Computed properties of RuIr3Co2 (Pm)

The starting structure is that of Ir (Fm-3m), with 1/6 of the Ir replaced by Ru and 1/3 of the Ir replaced by Co in one ordered arrangement.

How was it computed?
We optimised the atoms and lattice with plane-wave PBE in VASP, keeping the symmetry. We then ran r2SCAN (VASP) and WC (Quantum ESPRESSO) on the result. For comparison we relaxed it with the machine-learned potential PET-OMat-S.

Computing times, on virtual CPUs of a shared server
Method | k-points | One run
PBE (VASP) | 8×13×5 | not given
WC (Quantum ESPRESSO) | 8×13×5 | 4.2 min on 16 CPUs
r2SCAN (VASP) | 8×13×5 | not given
PET-OMat-S | n/a | under 1 s on 1 CPU
One run is the wall time to compute the 6-atom cell from scratch, at fixed geometry with those k-points, plus any analysis of its bands, orbitals and charges, which differs between methods.

The density of states is a broadened average over interpolated bands, and can be 20% or more from the value at the Fermi level itself. The spins were started parallel, and another order may lie lower.

Where are the atoms?
The crystal is monoclinic (Pm). Its primitive cell in POSCAR format:
RuIr3Co2
1.0
4.5727 0 -0.0017
0 2.6815 0
-0.0025 0 6.5095
Co Ru Ir
2 1 3
Direct
0.9962 0 0.0056
0.8369 0.5 0.3289
0.1638 0.5 0.6699
0.3286 0 0.3329
0.6752 0 0.663
0.4993 0.5 0.9997

What is known of its stability?
At 0 K, PET-OMat-S finds no imaginary vibration in a supercell of 48 atoms. In PBE it is unstable against its elements.

What does the calculation predict?
Property | Method and value
Formation energy (eV/atom) | PBE gives 0.042, PET-OMat-S gives 0.042
Spin moment per atom (μB) | PBE gives 0.47, r2SCAN gives 0.68, WC gives 0.53
Volume per atom (Å³) | PBE gives 13.30, PET-OMat-S gives 13.28
Bulk modulus (GPa) | PET-OMat-S gives 235
Density of states at E_F (states/eV per atom) | PBE gives 1.27, r2SCAN gives 1.09, WC gives 1.24

It has no band gap in PBE, and the states at the Fermi level are mainly Co d and Ir d.